Computed properties of Ta3VAu2 (P1)

This crystal was built from Nb2Au (Fmmm) by replacing 25% of the Nb by V in an ordered pattern, then rearranging the V and Nb atoms into a pattern of space group P1, then replacing Nb by Ta.

The DFT code relaxed the cell in PBEsol, with the DFT code's soft PAW datasets, plane waves to 420 eV, Gaussian smearing of 0.1 eV. A copy was also relaxed with the hybrid HSE06 and the machine-learned potential PET-MAD-S 1.6.

Computing times, on virtual CPUs of a shared AMD EPYC server
Method | k-points | One run
PBEsol | 14×7×5 | 1.8 min on 1 CPU
r2SCAN | 14×7×5 | 2.2 min on 1 CPU
HSE06 | 11×6×4 | 2.5 min on 4 CPUs
PET-MAD-S 1.6 | n/a | under 1 s on 1 CPU
One run is the wall time to compute the 6-atom cell from scratch, at fixed geometry with those k-points, plus any analysis of its bands, orbitals and charges, which differs between methods.

HSE06 tends to make a metal's bands too wide and its moments too large, so a GGA is often nearer to measurement. The density of states is a broadened average over interpolated bands, and can be 20% or more from the value at the Fermi level itself.

The crystal is triclinic (P1). Its primitive cell in fractional coordinates:
a, b, c = 2.773, 5.511, 6.834 Å; α, β, γ = 99.34°, 99.78°, 100.06°
V 0.6695 0.8371 0.3479
Ta 0.6712 0.3352 0.3384
Ta 0.3207 0.1649 0.6719
Ta 0.3516 0.6705 0.6683
Au 0.9896 0.9993 0.0161
Au 0.0233 0.5059 0.0094

Method | Formation energy (eV/atom) | Volume per atom (Å³) | Bulk modulus (GPa) | Density of states at E_F (states/eV per atom)
PBEsol | −0.074 | 16.56 | n/a | 0.72
HSE06 | −0.068 | 16.85 | n/a | 0.49
PET-MAD-S 1.6 | −0.069 | 16.92 | 176 | n/a

It has no band gap in PBEsol, and the states at the Fermi level are mainly Ta d and V d. It has none in HSE06 either.

At 0 K, PET-MAD-S 1.6 finds no imaginary vibration in a supercell of 12 atoms.